Relaxed structures: MgZn3O4

One point defect at a time was put into MgZn3O4: Zn vacancy; Mg-on-Zn antisite. The perfect cell has 32 atoms. Its lattice was held, and the atoms relaxed.

A neutral Zn vacancy in MgZn3O4 (P-43m), 32-atom cell, spin-polarized, relaxed in PBE (VASP):
{"group": "I-42m", "cell": {"a": 9.241, "c": 9.241}, "sites": [["Mg", "8i", 0.2486, 0.2486, 0.5024], ["O", "8i", 0.1264, 0.1264, 0.878], ["O", "8i", 0.1388, 0.1388, 0.3595], ["O", "16j", 0.1241, 0.3745, 0.624], ["Zn", "2a", 0, 0, 0], ["Zn", "4c", 0, 0.5, 0], ["Zn", "16j", 0.0008, 0.2487, 0.7503]]}
